Relaxed structures: HfVN2

Films of HfVN2 with (001) faces were cut to different thicknesses. Each has the bulk's composition, and bare surfaces. Indices refer to the conventional cell of the ordered crystal (Pmmn). On the hexagonal axes of the simpler crystal in which V and Hf aren't told apart, (001) is of the type {10-10}. The in-plane lattice was held at the bulk's, and all atoms relaxed.

The (001) surface of HfVN2 (Pmmn), 5.1 Å film, relaxed in PBE:
8
Lattice="2.9932 0 0 0 5.3321 0 0 0 17.1821" pbc="T T F"
Hf 2.245 3.999 6.735
N 0.748 0.05 7.356
N 0.748 2.616 7.356
V 2.245 1.333 8.053
V 0.748 3.999 9.129
N 2.245 2.716 9.827
N 2.245 5.282 9.827
Hf 0.748 1.333 10.447

The (001) surface of HfVN2 (Pmmn), 10.2 Å film, relaxed in PBE:
16
Lattice="2.9932 0 0 0 5.3321 0 0 0 22.2972" pbc="T T F"
Hf 2.245 3.999 6.716
N 0.748 0.057 7.36
N 0.748 2.609 7.36
V 2.245 1.333 8.111
V 0.748 3.999 9.071
N 2.245 2.684 9.778
N 2.245 5.315 9.778
Hf 0.748 1.333 10.678
Hf 2.245 3.999 11.619
N 0.748 0.018 12.52
N 0.748 2.649 12.52
V 2.245 1.333 13.226
V 0.748 3.999 14.187
N 2.245 2.723 14.937
N 2.245 5.275 14.937
Hf 0.748 1.333 15.581

The (001) surface of HfVN2 (Pmmn), 15.3 Å film, relaxed in PBE:
24
Lattice="2.9932 0 0 0 5.3321 0 0 0 27.4123" pbc="T T F"
Hf 2.245 3.999 6.715
N 0.748 0.057 7.36
N 0.748 2.609 7.36
V 2.245 1.333 8.111
V 0.748 3.999 9.067
N 2.245 2.683 9.778
N 2.245 5.315 9.778
Hf 0.748 1.333 10.68
Hf 2.245 3.999 11.615
N 0.748 0.029 12.514
N 0.748 2.637 12.514
V 2.245 1.333 13.264
V 0.748 3.999 14.149
N 2.245 2.695 14.899
N 2.245 5.303 14.899
Hf 0.748 1.333 15.797
Hf 2.245 3.999 16.733
N 0.748 0.017 17.634
N 0.748 2.649 17.634
V 2.245 1.333 18.346
V 0.748 3.999 19.301
N 2.245 2.723 20.052
N 2.245 5.275 20.052
Hf 0.748 1.333 20.698
